Relaxed structures: Xe

The crystal structure of Xe was changed from fcc to bcc or hcp. The composition was held, and the atoms and the lattice relaxed within each structure's symmetry.

Xe (Fm-3m), relaxed in r2SCAN+D4 (VASP):
{"group": "Fm-3m", "cell": {"a": 6.289}, "sites": [["Xe", "4a", 0, 0, 0]]}

Xe (Im-3m), unstable to distortion according to a learned potential, relaxed in r2SCAN+D4 (VASP):
{"group": "Im-3m", "cell": {"a": 5.025}, "sites": [["Xe", "2a", 0, 0, 0]]}

Xe (P63/mmc), relaxed in LDA (VASP):
{"group": "P6_3/mmc", "cell": {"a": 4.134, "c": 6.754}, "sites": [["Xe", "2c", "1/3", "2/3", 0.25]]}
